Triclinic LuScBiTe from first principles

LuScBiTe was modelled from Sc2BiTe (R-3m) by replacing 50% of the Sc by Lu in an ordered pattern.

Method
Structure relaxed by r2SCAN in our DFT code. Relaxed separately: the hybrid HSE06 (our DFT code) and PBEsol (our DFT code).

Computing times, on virtual CPUs of a shared AMD EPYC server
Method | k-points | One run
r2SCAN (our DFT code) | 6×6×5 | 3.7 min on 2 CPUs
PBEsol (our DFT code) | 6×6×5 | 2.9 min on 2 CPUs
r2SCAN+D3(BJ)-ATM (our DFT code) | 6×6×5 | 3.4 min on 2 CPUs
HSE06 (our DFT code) | 6×6×5 | 2.5 min on 16 CPUs
One run is the wall time to compute the 12-atom cell from scratch, at fixed geometry with those k-points, plus any analysis of its bands, orbitals and charges, which differs between methods.

HSE06 tends to make a metal's bands too wide and its moments too large, so a GGA is often nearer to measurement. The density of states is a broadened average over interpolated bands, and can be 20% or more from the value at the Fermi level itself.

Properties
Method | Formation energy (eV/atom) | Volume per atom (Å³) | Density of states within 0.4 eV of E_F (states/eV per atom)
r2SCAN | −1.099 | 27.55 | 0.52
HSE06 | −1.093 | 27.42 | 0.42
PBEsol | −0.957 | 26.52 | 0.50

It has no band gap in r2SCAN, and the states at the Fermi level are mainly Sc d and Lu d. It has none in HSE06 either. Local-orbital rev-vdW-DF2 in the program CP2K has no result, as its relaxation didn't settle in 14 steps.

Stability
At 0 K, r2SCAN finds no imaginary vibration at the zone centre.

Structure
data_LuScBiTe
_symmetry_space_group_name_H-M 'P1'
_symmetry_Int_Tables_number 1
_cell_length_a 7.385
_cell_length_b 7.405
_cell_length_c 7.406
_cell_angle_alpha 119.97
_cell_angle_beta 99.64
_cell_angle_gamma 99.67
loop_
_atom_site_label
_atom_site_fract_x
_atom_site_fract_y
_atom_site_fract_z
Lu1 0.2462 0.7449 0.7505
Sc1 0.2466 0.4184 0.0848
Sc2 0.2469 0.0844 0.4117
Lu2 0.7533 0.5855 0.9147
Lu3 0.7533 0.2536 0.2526
Sc3 0.7527 0.9129 0.5854
Te1 0.4967 0.1653 0.829
Te2 0.4998 0.8335 0.173
Te3 0.4968 0.4989 0.4957
Bi1 0.003 0.0063 0.0009
Bi2 0.0035 0.6735 0.3348
Bi3 0.0013 0.3229 0.6669